Relaxed structures: AgHg2InSe4

Biaxial strain was applied to AgHg2InSe4 in the (001) plane. Positive strain is tensile. The atoms and the rest of the lattice relaxed, so that the only stress is the imposed one.

AgHg2InSe4 (I-42m), relaxed in SCAN+rVV10 (VASP):
{"group": "I-42m", "cell": {"a": 6.108, "c": 12.073}, "sites": [["Ag", "2a", 0, 0, 0], ["Hg", "4d", 0, 0.5, 0.25], ["In", "2b", 0, 0, 0.5], ["Se", "8i", 0.2488, 0.2488, 0.6215]]}

AgHg2InSe4 (I-42m), relaxed in r2SCAN+D3(BJ) (our DFT code):
{"group": "I-42m", "cell": {"a": 6.134, "c": 12.047}, "sites": [["Ag", "2a", 0, 0, 0], ["Hg", "4d", 0, 0.5, 0.25], ["In", "2b", 0, 0, 0.5], ["Se", "8i", 0.2479, 0.2479, 0.6213]]}

AgHg2InSe4 (I-42m), relaxed in HISS (our DFT code):
{"group": "I-42m", "cell": {"a": 6.128, "c": 12.058}, "sites": [["Ag", "2a", 0, 0, 0], ["Hg", "4d", 0, 0.5, 0.25], ["In", "2b", 0, 0, 0.5], ["Se", "8i", 0.2444, 0.2444, 0.6226]]}

AgHg2InSe4 (I-42m), relaxed in rev-vdW-DF2 (CP2K):
{"group": "I-42m", "cell": {"a": 6.227, "c": 12.271}, "sites": [["Ag", "2a", 0, 0, 0], ["Hg", "4d", 0, 0.5, 0.25], ["In", "2b", 0, 0, 0.5], ["Se", "8i", 0.2496, 0.2496, 0.6206]]}

AgHg2InSe4 (I-42m), -1% biaxial strain in the (001) plane, relaxed in r2SCAN (our DFT code):
{"group": "I-42m", "cell": {"a": 6.106, "c": 12.301}, "sites": [["Ag", "2a", 0, 0, 0], ["Hg", "4d", 0, 0.5, 0.25], ["In", "2b", 0, 0, 0.5], ["Se", "8i", 0.2479, 0.2479, 0.6213]]}

AgHg2InSe4 (I-42m), -1% biaxial strain in the (001) plane, relaxed in PBEsol (our DFT code):
{"group": "I-42m", "cell": {"a": 6.037, "c": 12.258}, "sites": [["Ag", "2a", 0, 0, 0], ["Hg", "4d", 0, 0.5, 0.25], ["In", "2b", 0, 0, 0.5], ["Se", "8i", 0.2489, 0.2489, 0.1213]]}

AgHg2InSe4 (I-42m), -1% biaxial strain in the (001) plane, relaxed in LDA (GPAW):
{"group": "I-42m", "cell": {"a": 5.966, "c": 12.141}, "sites": [["Ag", "2a", 0, 0, 0], ["Hg", "4d", 0, 0.5, 0.25], ["In", "2b", 0, 0, 0.5], ["Se", "8i", 0.2484, 0.2484, 0.1208]]}

AgHg2InSe4 (I-42m), -1% biaxial strain in the (001) plane, relaxed in SCAN+rVV10 (VASP):
{"group": "I-42m", "cell": {"a": 6.047, "c": 12.258}, "sites": [["Ag", "2a", 0, 0, 0], ["Hg", "4d", 0, 0.5, 0.25], ["In", "2b", 0, 0, 0.5], ["Se", "8i", 0.2491, 0.2491, 0.6215]]}

AgHg2InSe4 (I-42m), -1% biaxial strain in the (001) plane, relaxed in r2SCAN+D3(BJ) (our DFT code):
{"group": "I-42m", "cell": {"a": 6.073, "c": 12.236}, "sites": [["Ag", "2a", 0, 0, 0], ["Hg", "4d", 0, 0.5, 0.25], ["In", "2b", 0, 0, 0.5], ["Se", "8i", 0.2483, 0.2483, 0.6213]]}

AgHg2InSe4 (I-42m), -1% biaxial strain in the (001) plane, relaxed in HISS (our DFT code):
{"group": "I-42m", "cell": {"a": 6.067, "c": 12.222}, "sites": [["Ag", "2a", 0, 0, 0], ["Hg", "4d", 0, 0.5, 0.25], ["In", "2b", 0, 0, 0.5], ["Se", "8i", 0.2449, 0.2449, 0.6226]]}

AgHg2InSe4 (I-42m), -1% biaxial strain in the (001) plane, relaxed in HSE06 (VASP):
{"group": "I-42m", "cell": {"a": 6.099, "c": 12.326}, "sites": [["Ag", "2a", 0, 0, 0], ["Hg", "4d", 0, 0.5, 0.25], ["In", "2b", 0, 0, 0.5], ["Se", "8i", 0.2461, 0.2461, 0.6219]]}

AgHg2InSe4 (I-42m), -1% biaxial strain in the (001) plane, relaxed in rev-vdW-DF2 (CP2K):
{"group": "I-42m", "cell": {"a": 6.165, "c": 12.461}, "sites": [["Ag", "2a", 0, 0, 0], ["Hg", "4d", 0, 0.5, 0.25], ["In", "2b", 0, 0, 0.5], ["Se", "8i", 0.25, 0.25, 0.6206]]}

AgHg2InSe4 (I-42m), -2% biaxial strain in the (001) plane, relaxed in r2SCAN (our DFT code):
{"group": "I-42m", "cell": {"a": 6.045, "c": 12.486}, "sites": [["Ag", "2a", 0, 0, 0], ["Hg", "4d", 0, 0.5, 0.25], ["In", "2b", 0, 0, 0.5], ["Se", "8i", 0.2483, 0.2483, 0.6213]]}

AgHg2InSe4 (I-42m), -2% biaxial strain in the (001) plane, relaxed in PBEsol (our DFT code):
{"group": "I-42m", "cell": {"a": 5.976, "c": 12.437}, "sites": [["Ag", "2a", 0, 0, 0], ["Hg", "4d", 0, 0.5, 0.25], ["In", "2b", 0, 0, 0.5], ["Se", "8i", 0.2486, 0.2486, 0.1213]]}

AgHg2InSe4 (I-42m), -2% biaxial strain in the (001) plane, relaxed in LDA (GPAW):
{"group": "I-42m", "cell": {"a": 5.906, "c": 12.321}, "sites": [["Ag", "2a", 0, 0, 0], ["Hg", "4d", 0, 0.5, 0.25], ["In", "2b", 0, 0, 0.5], ["Se", "8i", 0.2481, 0.2481, 0.1209]]}

AgHg2InSe4 (I-42m), -2% biaxial strain in the (001) plane, relaxed in SCAN+rVV10 (VASP):
{"group": "I-42m", "cell": {"a": 5.986, "c": 12.429}, "sites": [["Ag", "2a", 0, 0, 0], ["Hg", "4d", 0, 0.5, 0.25], ["In", "2b", 0, 0, 0.5], ["Se", "8i", 0.2495, 0.2495, 0.6216]]}

AgHg2InSe4 (I-42m), -2% biaxial strain in the (001) plane, relaxed in r2SCAN+D3(BJ) (our DFT code):
{"group": "I-42m", "cell": {"a": 6.011, "c": 12.423}, "sites": [["Ag", "2a", 0, 0, 0], ["Hg", "4d", 0, 0.5, 0.25], ["In", "2b", 0, 0, 0.5], ["Se", "8i", 0.2487, 0.2487, 0.6214]]}

AgHg2InSe4 (I-42m), -2% biaxial strain in the (001) plane, relaxed in HISS (our DFT code):
{"group": "I-42m", "cell": {"a": 6.006, "c": 12.376}, "sites": [["Ag", "2a", 0, 0, 0], ["Hg", "4d", 0, 0.5, 0.25], ["In", "2b", 0, 0, 0.5], ["Se", "8i", 0.2454, 0.2454, 0.6226]]}

AgHg2InSe4 (I-42m), -2% biaxial strain in the (001) plane, relaxed in HSE06 (VASP):
{"group": "I-42m", "cell": {"a": 6.037, "c": 12.485}, "sites": [["Ag", "2a", 0, 0, 0], ["Hg", "4d", 0, 0.5, 0.25], ["In", "2b", 0, 0, 0.5], ["Se", "8i", 0.2466, 0.2466, 0.6219]]}

AgHg2InSe4 (I-42m), -2% biaxial strain in the (001) plane, relaxed in rev-vdW-DF2 (CP2K):
{"group": "I-42m", "cell": {"a": 6.103, "c": 12.65}, "sites": [["Ag", "2a", 0, 0, 0], ["Hg", "4d", 0, 0.5, 0.25], ["In", "2b", 0, 0, 0.5], ["Se", "8i", 0.2497, 0.2497, 0.1207]]}

AgHg2InSe4 (I-42m), -3% biaxial strain in the (001) plane, relaxed in r2SCAN (our DFT code):
{"group": "I-42m", "cell": {"a": 5.983, "c": 12.663}, "sites": [["Ag", "2a", 0, 0, 0], ["Hg", "4d", 0, 0.5, 0.25], ["In", "2b", 0, 0, 0.5], ["Se", "8i", 0.2487, 0.2487, 0.6214]]}

AgHg2InSe4 (I-42m), -3% biaxial strain in the (001) plane, relaxed in PBEsol (our DFT code):
{"group": "I-42m", "cell": {"a": 5.915, "c": 12.613}, "sites": [["Ag", "2a", 0, 0, 0], ["Hg", "4d", 0, 0.5, 0.25], ["In", "2b", 0, 0, 0.5], ["Se", "8i", 0.2483, 0.2483, 0.1214]]}

AgHg2InSe4 (I-42m), -3% biaxial strain in the (001) plane, relaxed in LDA (GPAW):
{"group": "I-42m", "cell": {"a": 5.845, "c": 12.499}, "sites": [["Ag", "2a", 0, 0, 0], ["Hg", "4d", 0, 0.5, 0.25], ["In", "2b", 0, 0, 0.5], ["Se", "8i", 0.2478, 0.2478, 0.121]]}

AgHg2InSe4 (I-42m), -3% biaxial strain in the (001) plane, relaxed in SCAN+rVV10 (VASP):
{"group": "I-42m", "cell": {"a": 5.925, "c": 12.603}, "sites": [["Ag", "2a", 0, 0, 0], ["Hg", "4d", 0, 0.5, 0.25], ["In", "2b", 0, 0, 0.5], ["Se", "8i", 0.2499, 0.2499, 0.6216]]}

AgHg2InSe4 (I-42m), -3% biaxial strain in the (001) plane, relaxed in r2SCAN+D3(BJ) (our DFT code):
{"group": "I-42m", "cell": {"a": 5.95, "c": 12.604}, "sites": [["Ag", "2a", 0, 0, 0], ["Hg", "4d", 0, 0.5, 0.25], ["In", "2b", 0, 0, 0.5], ["Se", "8i", 0.249, 0.249, 0.6214]]}

AgHg2InSe4 (I-42m), -3% biaxial strain in the (001) plane, relaxed in HISS (our DFT code):
{"group": "I-42m", "cell": {"a": 5.945, "c": 12.542}, "sites": [["Ag", "2a", 0, 0, 0], ["Hg", "4d", 0, 0.5, 0.25], ["In", "2b", 0, 0, 0.5], ["Se", "8i", 0.2458, 0.2458, 0.6226]]}

AgHg2InSe4 (I-42m), -3% biaxial strain in the (001) plane, relaxed in HSE06 (VASP):
{"group": "I-42m", "cell": {"a": 5.976, "c": 12.659}, "sites": [["Ag", "2a", 0, 0, 0], ["Hg", "4d", 0, 0.5, 0.25], ["In", "2b", 0, 0, 0.5], ["Se", "8i", 0.247, 0.247, 0.6219]]}

AgHg2InSe4 (I-42m), -3% biaxial strain in the (001) plane, relaxed in rev-vdW-DF2 (CP2K):
{"group": "I-42m", "cell": {"a": 6.041, "c": 12.834}, "sites": [["Ag", "2a", 0, 0, 0], ["Hg", "4d", 0, 0.5, 0.25], ["In", "2b", 0, 0, 0.5], ["Se", "8i", 0.2493, 0.2493, 0.1207]]}

AgHg2InSe4 (I-42m), -3% biaxial strain in the (001) plane, other dimensions held, relaxed in r2SCAN (our DFT code):
{"group": "I-42m", "cell": {"a": 5.983, "c": 12.119}, "sites": [["Ag", "2a", 0, 0, 0], ["Hg", "4d", 0, 0.5, 0.25], ["In", "2b", 0, 0, 0.5], ["Se", "8i", 0.2492, 0.2492, 0.6213]]}

AgHg2InSe4 (I-42m), -3% biaxial strain in the (001) plane, other dimensions held, relaxed in PBEsol (our DFT code):
{"group": "I-42m", "cell": {"a": 5.915, "c": 12.073}, "sites": [["Ag", "2a", 0, 0, 0], ["Hg", "4d", 0, 0.5, 0.25], ["In", "2b", 0, 0, 0.5], ["Se", "8i", 0.2481, 0.2481, 0.1213]]}

AgHg2InSe4 (I-42m), -3% biaxial strain in the (001) plane, other dimensions held, relaxed in LDA (GPAW):
{"group": "I-42m", "cell": {"a": 5.845, "c": 11.955}, "sites": [["Ag", "2a", 0, 0, 0], ["Hg", "4d", 0, 0.5, 0.25], ["In", "2b", 0, 0, 0.5], ["Se", "8i", 0.2477, 0.2477, 0.1209]]}

AgHg2InSe4 (I-42m), -3% biaxial strain in the (001) plane, other dimensions held, relaxed in SCAN+rVV10 (VASP):
{"group": "I-42m", "cell": {"a": 5.925, "c": 12.072}, "sites": [["Ag", "2a", 0, 0, 0], ["Hg", "4d", 0, 0.5, 0.25], ["In", "2b", 0, 0, 0.5], ["Se", "8i", 0.2496, 0.2496, 0.1215]]}

AgHg2InSe4 (I-42m), -3% biaxial strain in the (001) plane, other dimensions held, relaxed in r2SCAN+D3(BJ) (our DFT code):
{"group": "I-42m", "cell": {"a": 5.95, "c": 12.046}, "sites": [["Ag", "2a", 0, 0, 0], ["Hg", "4d", 0, 0.5, 0.25], ["In", "2b", 0, 0, 0.5], ["Se", "8i", 0.2496, 0.2496, 0.6213]]}

AgHg2InSe4 (I-42m), -3% biaxial strain in the (001) plane, other dimensions held, relaxed in HISS (our DFT code):
{"group": "I-42m", "cell": {"a": 5.945, "c": 12.057}, "sites": [["Ag", "2a", 0, 0, 0], ["Hg", "4d", 0, 0.5, 0.25], ["In", "2b", 0, 0, 0.5], ["Se", "8i", 0.2468, 0.2468, 0.6224]]}

AgHg2InSe4 (I-42m), -3% biaxial strain in the (001) plane, other dimensions held, relaxed in HSE06 (VASP):
{"group": "I-42m", "cell": {"a": 5.976, "c": 12.167}, "sites": [["Ag", "2a", 0, 0, 0], ["Hg", "4d", 0, 0.5, 0.25], ["In", "2b", 0, 0, 0.5], ["Se", "8i", 0.2477, 0.2477, 0.6217]]}

AgHg2InSe4 (I-42m), -3% biaxial strain in the (001) plane, other dimensions held, relaxed in rev-vdW-DF2 (CP2K):
{"group": "I-42m", "cell": {"a": 6.041, "c": 12.269}, "sites": [["Ag", "2a", 0, 0, 0], ["Hg", "4d", 0, 0.5, 0.25], ["In", "2b", 0, 0, 0.5], ["Se", "8i", 0.249, 0.249, 0.1207]]}
